Relaxed structures: Ru2CoAg

Films of Ru2CoAg with (11-20) faces were cut to different thicknesses. Each has the bulk's composition, and bare surfaces. The in-plane lattice was held at the bulk's, and all atoms relaxed.

Ru2CoAg (P3m1), spin-polarized, relaxed in PBEsol:
{"group": "P3m1", "cell": {"a": 2.688, "c": 8.648}, "sites": [["Ag", "1c", "2/3", "1/3", 0.6343], ["Co", "1a", 0, 0, 0.8922], ["Ru", "1a", 0, 0, 0.3546], ["Ru", "1c", "2/3", "1/3", 0.119]]}

Ru2CoAg (P3m1), spin-polarized, relaxed in r2SCAN:
{"group": "P3m1", "cell": {"a": 2.705, "c": 8.772}, "sites": [["Ag", "1c", "2/3", "1/3", 0.6335], ["Co", "1a", 0, 0, 0.8927], ["Ru", "1a", 0, 0, 0.3533], ["Ru", "1c", "2/3", "1/3", 0.1205]]}

The (11-20) surface of Ru2CoAg (P3m1), 4.0 Å film, spin-polarized, relaxed in PBEsol:
12
Lattice="8.6481 0 0 0 4.6558 0 0 0 15.6881" pbc="T T F"
Ag 3.187 0.772 6.382
Ru 7.602 0.657 6.639
Ru 5.557 3.95 6.666
Co 0.949 3.99 6.754
Co 1.004 1.582 7.844
Ru 5.512 1.595 7.844
Ru 7.615 2.948 7.844
Ag 3.168 3.072 7.844
Co 0.949 3.99 8.934
Ru 7.602 0.657 9.049
Ru 5.557 3.95 9.022
Ag 3.187 0.772 9.306

The (11-20) surface of Ru2CoAg (P3m1), 4.0 Å film, spin-polarized, relaxed in r2SCAN (doubtful):
12
Lattice="8.7721 0 0 0 4.6853 0 0 0 15.6881" pbc="T T F"
Ag 3.234 0.792 6.368
Ru 7.691 0.669 6.609
Ru 5.625 3.938 6.663
Co 0.976 4.02 6.722
Co 0.993 1.589 7.844
Ru 5.652 1.562 7.844
Ru 7.72 3.017 7.844
Ag 3.217 3.104 7.844
Ru 5.625 3.938 9.025
Co 0.976 4.02 8.966
Ru 7.691 0.669 9.079
Ag 3.234 0.792 9.32

The (11-20) surface of Ru2CoAg (P3m1), 5.4 Å film, spin-polarized, relaxed in PBEsol (doubtful):
16
Lattice="8.6481 0 0 0 4.6558 0 0 0 17.0321" pbc="T T F"
Ag 3.189 0.783 6.366
Ru 7.595 0.664 6.652
Ru 5.588 3.899 6.652
Co 0.952 4.047 6.888
Ru 5.527 1.535 7.838
Co 0.973 1.614 7.845
Ru 7.584 2.997 7.846
Ag 3.185 3.085 7.761
Ru 7.584 0.669 9.186
Co 0.973 3.942 9.187
Ru 5.527 3.863 9.194
Ag 3.185 0.757 9.271
Co 0.952 1.719 10.144
Ru 5.588 1.571 10.38
Ru 7.595 2.992 10.38
Ag 3.189 3.111 10.666

The (11-20) surface of Ru2CoAg (P3m1), 5.4 Å film, spin-polarized, relaxed in r2SCAN (doubtful):
16
Lattice="8.7721 0 0 0 4.6853 0 0 0 17.0321" pbc="T T F"
Ag 3.234 0.788 6.334
Ru 7.701 0.684 6.63
Ru 5.653 3.958 6.656
Co 0.997 4.038 6.843
Ru 5.619 1.543 7.841
Co 0.969 1.583 7.819
Ag 3.233 3.089 7.764
Ru 7.681 3.059 7.818
Ru 7.681 0.717 9.214
Co 0.969 3.925 9.213
Ru 5.619 3.885 9.192
Ag 3.233 0.746 9.268
Co 0.997 1.695 10.19
Ru 5.653 1.615 10.376
Ru 7.701 3.027 10.402
Ag 3.234 3.13 10.698

The (11-20) surface of Ru2CoAg (P3m1), 6.7 Å film, spin-polarized, relaxed in PBEsol:
20
Lattice="8.6481 0 0 0 4.6558 0 0 0 18.3761" pbc="T T F"
Ag 3.172 0.767 6.321
Ru 7.654 0.714 6.636
Ru 5.567 3.938 6.669
Co 0.958 4.035 6.883
Ag 3.181 3.065 7.733
Ru 5.54 1.535 7.812
Ru 7.592 3.025 7.832
Co 0.961 1.604 7.939
Ag 3.175 0.735 9.188
Ru 7.572 0.754 9.188
Ru 5.562 3.83 9.188
Co 0.918 3.875 9.188
Co 0.961 1.604 10.437
Ru 7.592 3.025 10.544
Ru 5.54 1.535 10.564
Ag 3.181 3.065 10.643
Co 0.958 4.035 11.493
Ru 7.654 0.714 11.74
Ru 5.567 3.938 11.707
Ag 3.172 0.767 12.055

The (11-20) surface of Ru2CoAg (P3m1), 6.7 Å film, spin-polarized, relaxed in r2SCAN (doubtful):
20
Lattice="8.7721 0 0 0 4.6853 0 0 0 18.3761" pbc="T T F"
Ag 3.222 0.773 6.295
Ru 7.744 0.744 6.603
Ru 5.65 3.963 6.642
Co 0.995 4.043 6.868
Ag 3.251 3.077 7.724
Ru 5.652 1.535 7.823
Ru 7.666 3.08 7.817
Co 0.954 1.615 7.945
Ag 3.208 0.73 9.188
Ru 7.668 0.747 9.188
Co 0.942 3.836 9.188
Ru 5.633 3.883 9.188
Co 0.954 1.615 10.432
Ru 5.652 1.535 10.554
Ru 7.666 3.08 10.559
Ag 3.251 3.077 10.652
Co 0.995 4.043 11.508
Ru 5.65 3.963 11.735
Ru 7.744 0.744 11.773
Ag 3.222 0.773 12.081

The (11-20) surface of Ru2CoAg (P3m1), 8.1 Å film, spin-polarized, relaxed in PBEsol:
24
Lattice="8.6481 0 0 0 4.6558 0 0 0 19.7202" pbc="T T F"
Ag 3.191 0.749 6.305
Ru 7.635 0.739 6.625
Ru 5.588 3.924 6.651
Co 0.968 4.055 6.944
Ag 3.19 3.05 7.692
Ru 5.558 1.541 7.833
Co 0.953 1.599 7.946
Ru 7.599 3.046 7.869
Ag 3.163 0.731 9.153
Ru 7.574 0.751 9.175
Ru 5.55 3.864 9.171
Co 0.92 3.886 9.254
Ru 5.55 1.536 10.55
Co 0.92 1.558 10.466
Ru 7.574 3.079 10.545
Ag 3.163 3.059 10.567
Co 0.953 3.927 11.775
Ru 7.599 0.718 11.851
Ru 5.558 3.869 11.887
Ag 3.19 0.722 12.028
Co 0.968 1.727 12.776
Ru 5.588 1.596 13.069
Ru 7.635 3.067 13.095
Ag 3.191 3.077 13.415

The (11-20) surface of Ru2CoAg (P3m1), 8.1 Å film, spin-polarized, relaxed in r2SCAN (doubtful):
24
Lattice="8.7721 0 0 0 4.6853 0 0 0 19.7202" pbc="T T F"
Ag 3.228 0.766 6.276
Ru 7.747 0.749 6.609
Ru 5.654 3.954 6.643
Co 1.003 4.071 6.918
Ag 3.249 3.068 7.689
Ru 5.656 1.537 7.821
Ru 7.687 3.086 7.843
Co 0.953 1.628 7.95
Ag 3.218 0.726 9.145
Ru 7.666 0.75 9.176
Ru 5.643 3.893 9.164
Co 0.929 3.884 9.276
Co 0.929 1.541 10.444
Ru 7.666 3.093 10.545
Ru 5.643 1.55 10.556
Ag 3.218 3.069 10.575
Co 0.953 3.971 11.77
Ru 7.687 0.744 11.878
Ru 5.656 3.879 11.9
Ag 3.249 0.725 12.031
Co 1.003 1.729 12.803
Ru 5.654 1.611 13.077
Ru 7.747 3.091 13.111
Ag 3.228 3.109 13.445
